Relaxed structures: Mo4SSe7

Biaxial strain was applied to Mo4SSe7 in the (0001) plane. Positive strain is tensile. The atoms and the rest of the lattice relaxed, so that the only stress is the imposed one.

Mo4SSe7 (P3m1), -1% biaxial strain in the (0001) plane, relaxed in PBE+D3(BJ) (VASP):
{"group": "P3m1", "cell": {"a": 3.228, "c": 25.395}, "sites": [["Mo", "1b", "1/3", "2/3", 0.1277], ["Mo", "1b", "1/3", "2/3", 0.6235], ["Mo", "1c", "2/3", "1/3", 0.3707], ["Mo", "1c", "2/3", "1/3", 0.8756], ["S", "1b", "1/3", "2/3", 0.3106], ["Se", "1b", "1/3", "2/3", 0.4379], ["Se", "1b", "1/3", "2/3", 0.809], ["Se", "1b", "1/3", "2/3", 0.9424], ["Se", "1c", "2/3", "1/3", 0.061], ["Se", "1c", "2/3", "1/3", 0.1944], ["Se", "1c", "2/3", "1/3", 0.5569], ["Se", "1c", "2/3", "1/3", 0.6903]]}

Mo4SSe7 (P3m1), -1.5% biaxial strain in the (0001) plane, relaxed in PBE+D3(BJ) (VASP):
{"group": "P3m1", "cell": {"a": 3.212, "c": 25.448}, "sites": [["Mo", "1b", "1/3", "2/3", 0.1277], ["Mo", "1b", "1/3", "2/3", 0.6235], ["Mo", "1c", "2/3", "1/3", 0.3707], ["Mo", "1c", "2/3", "1/3", 0.8756], ["S", "1b", "1/3", "2/3", 0.3105], ["Se", "1b", "1/3", "2/3", 0.4379], ["Se", "1b", "1/3", "2/3", 0.8089], ["Se", "1b", "1/3", "2/3", 0.9425], ["Se", "1c", "2/3", "1/3", 0.061], ["Se", "1c", "2/3", "1/3", 0.1946], ["Se", "1c", "2/3", "1/3", 0.5567], ["Se", "1c", "2/3", "1/3", 0.6904]]}

Mo4SSe7 (P3m1), -1.5% biaxial strain in the (0001) plane, other dimensions held, relaxed in PBE+D3(BJ) (VASP):
{"group": "P3m1", "cell": {"a": 3.212, "c": 25.29}, "sites": [["Mo", "1b", "1/3", "2/3", 0.1278], ["Mo", "1b", "1/3", "2/3", 0.6235], ["Mo", "1c", "2/3", "1/3", 0.3707], ["Mo", "1c", "2/3", "1/3", 0.8756], ["S", "1b", "1/3", "2/3", 0.3102], ["Se", "1b", "1/3", "2/3", 0.4383], ["Se", "1b", "1/3", "2/3", 0.8085], ["Se", "1b", "1/3", "2/3", 0.9428], ["Se", "1c", "2/3", "1/3", 0.0606], ["Se", "1c", "2/3", "1/3", 0.195], ["Se", "1c", "2/3", "1/3", 0.5564], ["Se", "1c", "2/3", "1/3", 0.6907]]}
